Relaxed structures from a DFT study of interstitial Cl in HfSiO4 (I41/amd)

They can include metastable forms and reference structures, such as a clean host or a free molecule. Learned potentials proposed many of the starting structures, and made any amorphous part.

A periodic cell (ClHf42O168Si42, charge +5), relaxed in r2SCAN:
253
Lattice="-13.1625 0 5.9708 -6.5812 -13.1625 0 3.2906 3.2906 14.927" pbc="T T T"
O -4.542 -8.148 0.389
Si -3.3 -4.94 0.729
O -6.374 -10.225 1.061
O -6.802 -12.768 1.466
O -9.778 -12.719 1.785
O -3.286 -6.139 1.839
O -3.312 -3.744 1.831
Si -5.297 -10.207 2.233
Si -6.579 -4.916 2.241
Hf -3.362 -1.755 2.226
Cl -7.732 -12.677 2.599
O -7.795 -8.221 2.598
O -1.201 -1.831 2.634
O -5.37 -1.622 2.663
O -5.367 -8.609 2.759
O -7.873 -11.279 3.052
O -12.026 -11.541 3.325
O -7.794 -4.929 3.317
O -5.356 -4.922 3.312
O -5.317 -11.293 3.402
Hf -9.874 -4.919 3.731
Si -6.6 -1.635 3.736
Hf -10.109 -11.423 3.815
Si -6.702 -8.25 3.775
Hf -3.3 -4.92 3.769
O -9.865 -7.004 4.127
O -3.312 -7.04 4.12
O -3.299 -2.833 4.14
O -3.223 -0.386 4.095
O -9.872 -9.421 4.157
O -9.874 -2.858 4.152
O -0.056 -0.266 4.457
O -13.17 -9.479 4.815
O -6.731 -9.472 4.836
O -13.179 -7.055 4.821
O -6.536 -7.013 4.765
O -6.579 -2.851 4.812
O -6.6 -0.417 4.816
Si -9.864 -8.191 5.234
Hf -13.16 -5.005 5.198
Hf -6.591 -4.914 5.213
Si -9.863 -1.642 5.224
Si -3.257 -1.602 5.214
Hf -13.234 -11.534 5.268
Hf -6.498 -11.459 5.351
O -17.759 -11.691 5.641
O -8.646 -11.511 5.56
O -11.095 -4.958 5.636
O -8.66 -4.946 5.63
O -4.508 -4.931 5.621
O -2.081 -4.93 5.625
O -15.291 -11.48 5.691
O -11.103 -11.498 5.657
O -15.266 -8.276 6.333
O -4.529 -8.296 6.256
O -11.082 -8.229 6.3
O -8.642 -8.191 6.299
O -11.089 -1.632 6.302
O -8.658 -1.634 6.318
O -4.484 -1.594 6.28
O -2.027 -1.611 6.278
Si -16.531 -11.645 6.682
Si -9.829 -11.513 6.706
Hf -13.127 -8.261 6.702
Si -9.876 -4.956 6.712
Si -3.298 -4.931 6.71
Hf -13.136 -1.866 6.677
Hf -6.568 -1.653 6.715
Hf -6.582 -8.201 6.756
O -13.177 -10.316 7.138
O -13.18 -6.22 7.14
O -6.587 -6.151 7.104
O -13.155 -3.82 7.103
O -6.591 -3.719 7.114
O -6.603 0.426 7.132
O 0.017 0.405 7.088
O -6.543 -10.333 7.152
O -16.858 -10.299 7.691
O -9.826 -10.297 7.775
O -9.881 -6.165 7.798
O -3.309 -6.157 7.771
O -9.879 -3.734 7.787
O -3.291 -3.706 7.778
O -3.254 0.432 7.772
O -9.885 0.439 7.867
Si -13.15 -11.53 8.22
Hf -9.861 -8.229 8.217
Hf -3.291 -8.227 8.194
Hf -16.305 -8.101 8.212
Si -13.171 -5.014 8.221
Si -6.596 -4.936 8.194
Hf -9.839 -1.703 8.212
Hf -3.3 -1.636 8.211
Si 0.025 1.595 8.231
O -14.345 -8.251 8.623
O -11.93 -8.264 8.617
O -7.787 -8.239 8.612
O -5.368 -8.228 8.605
O -11.941 -1.729 8.575
O -1.213 -1.663 8.644
O -7.798 -1.648 8.626
O -5.368 -1.638 8.606
O -14.393 -11.496 9.274
O -11.936 -11.532 9.291
O -11.961 -4.952 9.297
O -14.391 -4.947 9.291
O -7.812 -4.943 9.275
O -5.381 -4.938 9.265
O -1.199 1.606 9.287
O 1.235 1.598 9.306
Si -13.122 -8.257 9.713
Si -6.577 -8.237 9.698
Hf -9.878 -4.965 9.704
Hf -3.315 -4.92 9.671
Si -13.121 -1.745 9.678
Si -0.004 -1.66 9.742
Si -6.576 -1.644 9.701
Hf -3.268 1.645 9.695
Hf -16.349 -11.626 9.85
O -16.383 -9.479 10.066
O -9.866 -9.453 10.109
O -9.881 -7.027 10.114
O -3.318 -6.994 10.091
O -9.894 -2.889 10.118
O -3.306 -2.847 10.103
O -9.9 -0.475 10.146
O -3.289 -0.419 10.1
O -13.155 -9.469 10.787
O -6.578 -9.452 10.778
O -13.161 -7.029 10.773
O -6.59 -7.021 10.774
O -6.585 -2.859 10.777
O -6.594 -0.423 10.777
O 0.005 -0.44 10.81
O -13.125 -2.819 10.855
Si -16.452 -8.273 11.175
Si -9.885 -8.241 11.195
Si -3.325 -8.209 11.155
Hf -13.161 -4.977 11.206
Hf -6.609 -4.932 11.167
Si -9.896 -1.699 11.225
Si -3.299 -1.632 11.186
Hf -6.522 1.631 11.225
Hf 0.012 1.633 11.212
O -15.21 -11.567 11.644
O -11.107 -4.951 11.611
O -8.675 -4.947 11.603
O -4.543 -4.908 11.566
O -2.097 -4.899 11.586
O -4.483 1.652 11.61
O -2.053 1.661 11.608
O 2.077 1.683 11.649
O -17.625 -11.553 11.663
O -15.248 -8.244 12.26
O -11.099 -8.242 12.278
O -8.668 -8.235 12.275
O -4.525 -8.21 12.267
O -8.679 -1.674 12.293
O -11.134 -1.629 12.278
O -4.515 -1.616 12.268
O -2.086 -1.631 12.275
Hf -6.622 -8.228 12.644
Si -3.328 -4.88 12.622
Hf -13.173 -8.251 12.69
Si -9.888 -4.945 12.689
Hf -6.59 -1.653 12.683
Hf -0.007 -1.655 12.698
Si -3.266 1.669 12.687
Hf -13.163 -1.74 12.806
Si -9.826 1.618 12.756
O -13.166 -10.318 13.109
O -6.563 -10.278 13.13
O -13.179 -6.179 13.09
O -6.614 -6.171 13.096
O -13.177 -3.762 13.126
O -6.612 -3.725 13.086
O -6.571 0.419 13.109
O 0.004 0.435 13.12
O -3.332 -6.095 13.707
O -3.347 -3.681 13.732
O -16.43 -10.31 13.79
O -9.86 -10.289 13.778
O -9.884 -6.159 13.772
O -9.903 -3.727 13.768
O -9.85 0.404 13.813
O -3.278 0.455 13.77
Hf -3.31 -8.139 14.058
Hf -9.907 -8.222 14.177
Si -13.184 -4.987 14.196
Si -6.646 -4.941 14.153
Hf -9.859 -1.661 14.213
Hf -3.301 -1.585 14.156
Si -6.587 1.632 14.194
Si 0.012 1.655 14.191
O -14.395 -8.23 14.586
O -11.965 -8.231 14.597
O -7.796 -8.229 14.595
O -11.954 -1.67 14.624
O -1.229 -1.653 14.595
O -7.796 -1.647 14.596
O -5.357 -1.649 14.597
O -5.3 -8.159 14.665
O -5.42 -4.952 15.234
O -14.402 -4.964 15.262
O -11.971 -4.966 15.274
O -7.832 -4.937 15.265
O -7.798 1.634 15.282
O -5.369 1.644 15.268
O 1.224 1.63 15.29
O -1.205 1.657 15.284
Hf -3.4 -4.822 15.522
Si -6.587 -8.146 15.64
Si -13.187 -8.229 15.67
Hf -9.913 -4.94 15.671
Si -6.579 -1.632 15.67
Hf -9.86 1.64 15.716
Hf -3.318 1.656 15.669
O -16.475 -9.437 16.078
O -9.905 -9.444 16.095
O -9.908 -7.013 16.095
O -9.88 -2.874 16.094
O -3.263 -2.871 16.114
O -9.872 -0.433 16.12
O -3.288 -0.421 16.079
O -6.58 -2.856 16.744
O -13.188 -9.441 16.758
O -13.19 -7.02 16.765
O -6.664 -7.009 16.792
O -13.175 -2.878 16.78
O -6.587 -0.427 16.762
Si -9.96 -8.228 17.161
Hf -13.19 -4.943 17.175
Hf -6.64 -4.881 17.155
Si -9.877 -1.661 17.179
Hf -6.586 1.642 17.173
O -11.12 -4.968 17.594
O -8.676 -4.955 17.589
O -4.513 1.647 17.578
O -8.657 1.698 17.625
O -15.281 -8.2 18.229
O -11.143 -8.224 18.273
O -11.09 -1.674 18.265
O -8.66 -1.678 18.257
Hf -13.199 -8.238 18.621
Si -9.901 -4.971 18.658
Si -9.875 1.691 18.701
O -13.255 -6.183 19.123
O -13.175 -3.736 19.093
O -6.559 2.871 19.079
O -9.863 0.419 19.738
O -9.899 2.879 19.847
Si -13.211 -4.943 20.176
O -11.944 -1.658 20.575

A periodic cell (ClHf42O168Si42, atomic moments summing to 0.9 μB), relaxed in r2SCAN:
253
Lattice="-13.1625 0 5.9708 -6.5812 -13.1625 0 3.2906 3.2906 14.927" pbc="T T T"
O -4.504 -8.245 0.338
Si -3.276 -4.94 0.745
O -6.544 -10.336 1.131
O -6.585 -12.75 1.164
O -9.874 -12.766 1.824
O -3.257 -6.158 1.821
O -3.262 -3.723 1.824
Si -6.579 -11.53 2.239
Hf -3.286 -1.663 2.244
Si -6.446 -4.849 2.27
O -7.761 -8.498 2.655
O -5.343 -8.247 2.663
O -5.363 -1.657 2.656
O -1.215 -1.652 2.654
O -11.948 -11.513 3.317
O -7.796 -11.526 3.32
O -5.247 -4.901 3.348
O -7.597 -4.582 3.436
Hf -9.872 -11.539 3.74
Si -6.571 -8.277 3.733
Hf -3.228 -4.94 3.75
Si -6.572 -1.634 3.747
Hf -9.878 -4.854 3.836
O -9.914 -9.452 4.139
O -3.269 -7.009 4.149
O -10.012 -7.004 4.156
O -3.269 -2.866 4.158
O -9.874 -2.828 4.163
O -3.293 -0.436 4.152
O -6.625 -6.998 4.748
O -13.176 -9.446 4.819
O -13.159 -7.015 4.806
O -6.582 -0.401 4.807
O -0.001 -0.433 4.812
O -6.534 -9.448 4.857
O -6.5 -2.802 4.883
Hf -13.164 -11.512 5.231
Hf -6.58 -11.524 5.231
Si -9.911 -8.225 5.216
Hf -13.167 -4.939 5.225
Hf -6.523 -4.898 5.242
Si -9.867 -1.605 5.24
Si -3.284 -1.649 5.235
O -17.664 -11.522 5.635
O -15.234 -11.51 5.642
O -11.088 -11.523 5.643
O -8.657 -11.518 5.638
O -8.652 -4.934 5.639
O -11.079 -4.903 5.665
O -4.473 -4.94 5.661
O -2.045 -4.937 5.654
O -11.101 -8.255 6.326
O -15.235 -8.229 6.305
O -8.671 -8.221 6.275
O -4.511 -8.203 6.302
O -11.085 -1.631 6.312
O -8.646 -1.626 6.308
O -4.49 -1.631 6.326
O -2.067 -1.645 6.311
Si -16.451 -11.512 6.719
Si -9.871 -11.52 6.722
Hf -13.165 -8.23 6.725
Hf -6.591 -8.23 6.709
Si -9.855 -4.935 6.74
Si -3.26 -4.936 6.737
Hf -13.164 -1.651 6.718
Hf -6.567 -1.632 6.729
O -13.164 -10.298 7.139
O -6.588 -10.303 7.143
O -13.146 -6.155 7.128
O -6.576 -6.157 7.122
O -13.155 -3.722 7.132
O -6.572 -3.722 7.144
O -6.578 0.434 7.136
O 0 0.429 7.131
O -16.449 -10.298 7.802
O -9.865 -10.304 7.8
O -9.863 -6.158 7.8
O -3.27 -6.15 7.813
O -9.846 -3.715 7.804
O -3.272 -3.717 7.811
O -9.87 0.434 7.798
O -3.286 0.429 7.804
Si -13.163 -11.514 8.216
Hf -16.445 -8.223 8.214
Hf -9.877 -8.234 8.206
Hf -3.293 -8.223 8.213
Si -13.136 -4.94 8.207
Si -6.572 -4.948 8.213
Hf -9.872 -1.639 8.212
Hf -3.289 -1.642 8.222
Si -0.001 1.642 8.216
O -14.373 -8.225 8.626
O -11.944 -8.225 8.635
O -7.801 -8.233 8.609
O -5.367 -8.232 8.617
O -11.948 -1.652 8.623
O -7.799 -1.65 8.629
O -5.364 -1.65 8.63
O -1.221 -1.645 8.63
O -18.528 -11.517 9.291
O -14.38 -11.518 9.294
O -11.945 -11.513 9.292
O -14.344 -4.939 9.293
O -11.922 -4.94 9.285
O -7.79 -4.946 9.29
O -5.357 -4.946 9.293
O -1.216 1.636 9.296
O 1.215 1.643 9.297
Hf -16.454 -11.513 9.703
Si -13.161 -8.224 9.71
Si -6.585 -8.234 9.692
Hf -9.859 -4.939 9.708
Hf -3.29 -4.932 9.718
Si -13.162 -1.651 9.704
Si -6.582 -1.654 9.706
Si -0.006 -1.646 9.708
Hf -3.289 1.645 9.707
O -16.448 -9.442 10.123
O -9.867 -9.443 10.113
O -9.873 -7.013 10.117
O -3.295 -7.008 10.126
O -9.89 -2.865 10.104
O -3.292 -2.86 10.125
O -9.893 -0.428 10.104
O -3.292 -0.428 10.127
O -13.168 -9.44 10.788
O -6.586 -9.448 10.777
O -13.159 -7.007 10.787
O -6.585 -7.017 10.767
O -13.16 -2.866 10.785
O -6.579 -2.87 10.786
O -6.579 -0.431 10.776
O -0.002 -0.432 10.788
Hf -13.159 -11.513 11.195
Si -16.451 -8.224 11.201
Si -9.874 -8.229 11.195
Si -3.291 -8.23 11.197
Hf -13.142 -4.936 11.2
Hf -6.581 -4.944 11.198
Si -9.892 -1.648 11.178
Si -3.295 -1.646 11.207
Hf 0.003 1.64 11.198
O -17.672 -11.512 11.604
O -15.239 -11.519 11.612
O -8.655 -4.95 11.606
O -11.082 -4.919 11.608
O -4.513 -4.917 11.623
O -2.083 -4.923 11.626
O -2.07 1.649 11.612
O 2.08 1.645 11.608
O -4.501 1.659 11.601
O -8.671 -1.654 12.233
O -15.238 -8.225 12.284
O -11.092 -8.236 12.273
O -8.658 -8.227 12.275
O -4.507 -8.235 12.275
O -4.51 -1.654 12.285
O -2.08 -1.65 12.289
O -11.1 -1.648 12.27
Si -16.46 -11.508 12.686
Hf -13.165 -8.224 12.692
Hf -6.581 -8.237 12.675
Si -9.869 -4.937 12.688
Si -3.3 -4.924 12.707
Hf -13.17 -1.647 12.692
Hf -6.598 -1.629 12.668
Hf 0.004 -1.645 12.69
Si -3.291 1.648 12.685
O -13.159 -10.287 13.109
O -6.578 -10.307 13.099
O -13.158 -6.152 13.107
O -6.548 -6.168 13.058
O -13.158 -3.719 13.109
O -6.646 -3.727 13.14
O 0.01 0.427 13.098
O -6.547 0.46 13.062
O -16.455 -10.293 13.766
O -9.878 -10.302 13.771
O -9.918 -6.162 13.752
O -3.287 -6.151 13.775
O -9.843 -3.723 13.773
O -3.314 -3.72 13.807
O -9.913 0.442 13.765
O -3.297 0.429 13.76
Hf -9.879 -8.225 14.179
Hf -3.286 -8.237 14.179
Si -6.604 -4.986 14.175
Si -13.166 -4.937 14.186
Hf -9.899 -1.63 14.155
Hf -3.286 -1.638 14.194
Si -6.576 1.647 14.173
Si 0.004 1.64 14.18
O -7.855 -1.392 14.457
O -14.383 -8.224 14.598
O -11.951 -8.234 14.594
O -7.802 -8.248 14.589
O -5.365 -8.242 14.593
O -11.959 -1.638 14.592
O -5.433 -1.626 14.571
O -1.192 -1.623 14.578
O -7.837 -5.203 15.214
O -5.385 -4.994 15.258
O -14.38 -4.936 15.271
O -11.952 -4.938 15.265
O -7.794 1.635 15.253
O -5.37 1.624 15.271
O -1.215 1.64 15.257
O 1.22 1.638 15.259
Si -6.72 -1.607 15.596
Si -6.585 -8.269 15.664
Si -13.166 -8.229 15.674
Hf -9.887 -4.953 15.665
Hf -3.268 -4.977 15.69
Hf -9.873 1.642 15.672
Hf -3.286 1.658 15.669
O -16.451 -9.444 16.086
O -9.872 -9.449 16.094
O -9.906 -7.024 16.078
O -9.907 -2.86 16.08
O -3.057 -2.82 16.125
O -9.865 -0.428 16.095
O -3.25 -0.408 16.057
O -7.35 -3.003 16.259
O -13.163 -9.45 16.749
O -6.583 -7.071 16.768
O -13.168 -7.013 16.755
O -13.168 -2.863 16.757
O -6.654 -0.48 16.782
Cl -5.386 -2.91 17.026
Hf -6.663 -5.052 17.138
Si -9.879 -8.228 17.169
Hf -13.173 -4.935 17.173
Si -9.861 -1.649 17.17
Hf -6.58 1.643 17.16
O -8.698 -5 17.56
O -11.111 -4.935 17.585
O -8.648 1.647 17.579
O -4.505 1.638 17.597
O -15.237 -8.229 18.247
O -11.093 -8.223 18.248
O -11.081 -1.649 18.248
O -8.655 -1.632 18.281
Hf -13.162 -8.219 18.66
Si -9.896 -4.946 18.662
Si -9.866 1.643 18.658
O -13.166 -6.151 19.073
O -13.168 -3.719 19.08
O -6.58 2.879 19.07
O -9.867 0.428 19.74
O -9.866 2.857 19.739
Si -13.162 -4.938 20.155
O -11.932 -1.65 20.561

A periodic cell (ClHf42O168Si42, charge +2, atomic moments summing to 0.9 μB), relaxed in r2SCAN:
253
Lattice="-13.1625 0 5.9708 -6.5812 -13.1625 0 3.2906 3.2906 14.927" pbc="T T T"
O -4.503 -8.225 0.322
Si -3.296 -4.917 0.737
O -6.599 -10.307 1.11
O -6.662 -12.785 1.379
O -9.85 -12.732 1.827
O -3.293 -6.135 1.816
O -3.295 -3.708 1.826
Si -6.584 -4.923 2.241
Si -6.685 -11.372 2.301
Hf -3.326 -1.643 2.251
O -7.787 -8.247 2.647
O -5.359 -8.234 2.65
O -1.249 -1.718 2.657
O -5.381 -1.637 2.656
O -11.944 -11.524 3.305
O -7.801 -4.931 3.318
O -5.368 -4.928 3.32
O -7.853 -11.427 3.372
O -5.411 -11.335 3.355
Hf -9.907 -11.511 3.743
Si -6.576 -8.226 3.735
Hf -9.872 -4.954 3.719
Hf -3.296 -4.914 3.735
Si -6.598 -1.644 3.733
O -9.882 -9.45 4.143
O -9.868 -7.019 4.142
O -3.298 -6.989 4.138
O -9.866 -2.865 4.129
O -3.293 -0.422 4.145
O -3.306 -2.853 4.151
O 0.022 -0.425 4.74
O -13.134 -9.451 4.798
O -6.574 -9.446 4.822
O -13.163 -7.028 4.803
O -6.58 -7.011 4.81
O -6.591 -2.859 4.814
O -6.6 -0.43 4.817
Hf -13.115 -11.516 5.197
Si -9.871 -8.236 5.223
Hf -13.175 -4.982 5.202
Hf -6.581 -4.938 5.223
Si -9.849 -1.663 5.207
Si -3.29 -1.636 5.229
Hf -6.604 -11.523 5.283
O -15.153 -11.357 5.549
O -17.588 -11.336 5.546
O -11.079 -11.524 5.643
O -11.098 -4.952 5.64
O -8.66 -4.958 5.631
O -4.512 -4.928 5.637
O -2.079 -4.933 5.637
O -8.654 -11.532 5.662
O -15.24 -8.237 6.296
O -11.086 -8.241 6.304
O -8.652 -8.245 6.3
O -4.512 -8.207 6.308
O -11.099 -1.761 6.288
O -8.67 -1.711 6.324
O -4.507 -1.637 6.305
O -2.072 -1.626 6.303
Si -16.339 -11.289 6.599
Si -9.87 -11.53 6.733
Hf -13.153 -8.25 6.711
Hf -6.585 -8.22 6.726
Si -9.874 -5.002 6.703
Si -3.295 -4.928 6.716
Hf -13.26 -1.813 6.734
Hf -6.558 -1.655 6.715
O -13.155 -10.312 7.134
O -6.569 -10.312 7.137
O -13.164 -6.199 7.13
O -6.587 -6.154 7.128
O -13.206 -3.803 7.103
O -6.59 -3.722 7.13
O -6.608 0.422 7.133
O 0.016 0.425 7.125
Cl -11.313 0.314 7.585
O -9.532 0.47 7.607
O -16.43 -10.272 7.833
O -9.873 -10.313 7.805
O -9.876 -6.196 7.796
O -3.295 -6.143 7.795
O -9.857 -3.794 7.808
O -3.29 -3.711 7.793
O -3.298 0.419 7.806
Si -13.153 -11.526 8.213
Hf -9.875 -8.255 8.211
Hf -16.448 -8.165 8.209
Hf -3.294 -8.212 8.208
Si -13.169 -4.998 8.219
Si -6.585 -4.94 8.21
Hf -9.821 -1.837 8.243
Hf -3.284 -1.646 8.217
Si 0.011 1.635 8.223
O -14.386 -8.237 8.625
O -11.948 -8.249 8.625
O -7.799 -8.237 8.623
O -5.368 -8.227 8.622
O -11.991 -1.923 8.628
O -7.795 -1.677 8.631
O -5.366 -1.644 8.617
O -1.209 -1.639 8.619
O -14.377 -11.509 9.302
O -11.945 -11.53 9.296
O -14.384 -4.956 9.293
O -11.945 -4.961 9.285
O -7.805 -4.946 9.288
O -5.369 -4.934 9.287
O -1.211 1.635 9.29
O 1.226 1.64 9.302
Si -13.165 -8.241 9.702
Si -6.583 -8.229 9.703
Hf -9.871 -4.994 9.725
Hf -3.29 -4.923 9.692
Si -13.188 -1.714 9.707
Si -6.569 -1.652 9.708
Si 0.009 -1.637 9.698
Hf -3.281 1.635 9.705
Hf -16.381 -11.425 9.808
O -9.908 -0.424 10.032
O -9.87 -9.459 10.12
O -16.443 -9.413 10.144
O -9.873 -7.033 10.119
O -3.295 -6.999 10.105
O -9.843 -2.871 10.119
O -3.291 -2.854 10.111
O -3.289 -0.428 10.116
O -13.169 -9.456 10.784
O -6.577 -9.443 10.786
O -13.164 -7.024 10.782
O -6.581 -7.014 10.784
O -13.213 -2.879 10.831
O -6.579 -2.864 10.785
O -6.584 -0.425 10.774
O 0.013 -0.422 10.78
Si -16.454 -8.182 11.211
Si -9.875 -8.246 11.2
Si -3.292 -8.217 11.171
Hf -13.17 -4.955 11.207
Hf -6.578 -4.938 11.191
Si -9.879 -1.614 11.171
Si -3.292 -1.642 11.196
Hf -6.543 1.641 11.209
Hf 0.006 1.648 11.202
O -17.652 -11.518 11.609
O -15.24 -11.505 11.617
O -8.656 -4.951 11.604
O -11.086 -4.94 11.601
O -4.506 -4.918 11.598
O -2.07 -4.913 11.596
O -4.496 1.642 11.609
O -2.066 1.646 11.609
O 2.084 1.686 11.64
O -11.096 -1.627 12.245
O -8.661 -1.6 12.247
O -15.237 -8.204 12.28
O -11.089 -8.236 12.276
O -8.656 -8.232 12.275
O -4.497 -8.215 12.275
O -4.51 -1.638 12.273
O -2.076 -1.637 12.273
Hf -13.16 -8.23 12.686
Hf -6.596 -8.225 12.68
Si -9.871 -4.935 12.685
Si -3.287 -4.901 12.668
Hf -13.164 -1.665 12.692
Hf -6.582 -1.649 12.683
Hf -0.005 -1.635 12.68
Si -3.28 1.649 12.689
Si -9.873 1.65 12.717
O -13.166 -10.306 13.101
O -6.583 -10.293 13.107
O -13.16 -6.156 13.098
O -6.565 -6.156 13.101
O -13.154 -3.725 13.111
O -6.585 -3.721 13.094
O -6.586 0.43 13.097
O -0.005 0.437 13.1
O -3.291 -6.126 13.741
O -16.455 -10.29 13.776
O -9.871 -10.297 13.764
O -9.872 -6.149 13.764
O -9.868 -3.71 13.753
O -3.287 -3.703 13.767
O -9.871 0.431 13.779
O -3.291 0.435 13.769
Hf -3.3 -8.162 14.093
Hf -9.866 -8.223 14.175
Si -13.158 -4.943 14.184
Si -6.576 -4.935 14.176
Hf -9.87 -1.644 14.173
Hf -3.294 -1.628 14.177
Si -6.588 1.643 14.182
Si -0.025 1.65 14.177
O -14.381 -8.233 14.586
O -11.942 -8.233 14.588
O -7.776 -8.226 14.582
O -5.329 -8.243 14.604
O -11.94 -1.641 14.583
O -7.8 -1.647 14.581
O -5.367 -1.644 14.589
O -1.223 -1.628 14.591
O -14.377 -4.938 15.258
O -11.94 -4.939 15.259
O -7.79 -4.935 15.256
O -5.356 -4.93 15.255
O -7.803 1.645 15.267
O -5.373 1.645 15.261
O 1.195 1.637 15.261
O -1.228 1.653 15.265
Si -13.162 -8.232 15.658
Si -6.568 -8.228 15.667
Hf -9.865 -4.931 15.664
Hf -3.291 -4.891 15.661
Si -6.585 -1.646 15.666
Hf -9.871 1.649 15.694
Hf -3.302 1.649 15.668
O -16.457 -9.439 16.081
O -9.856 -9.444 16.068
O -9.852 -7.008 16.07
O -9.867 -2.855 16.075
O -3.289 -2.852 16.09
O -9.869 -0.419 16.095
O -3.297 -0.419 16.088
O -13.164 -7.01 16.735
O -6.572 -7.01 16.745
O -13.157 -2.852 16.746
O -6.58 -2.861 16.75
O -6.593 -0.429 16.746
O -13.169 -9.442 16.75
Si -9.862 -8.227 17.139
Hf -13.155 -4.917 17.151
Hf -6.581 -4.937 17.16
Si -9.871 -1.645 17.161
Hf -6.585 1.642 17.154
O -11.078 -4.937 17.566
O -8.647 -4.937 17.567
O -8.648 1.671 17.613
O -4.524 1.654 17.583
O -15.244 -8.221 18.229
O -11.075 -8.235 18.208
O -11.086 -1.652 18.244
O -8.657 -1.65 18.247
Hf -13.136 -8.188 18.595
Si -9.863 -4.947 18.643
Si -9.864 1.678 18.695
O -13.146 -6.112 19.027
O -13.162 -3.692 19.065
O -6.572 2.893 19.124
O -9.894 0.428 19.75
O -9.837 2.875 19.819
Si -13.16 -4.912 20.131
O -11.951 -1.642 20.557
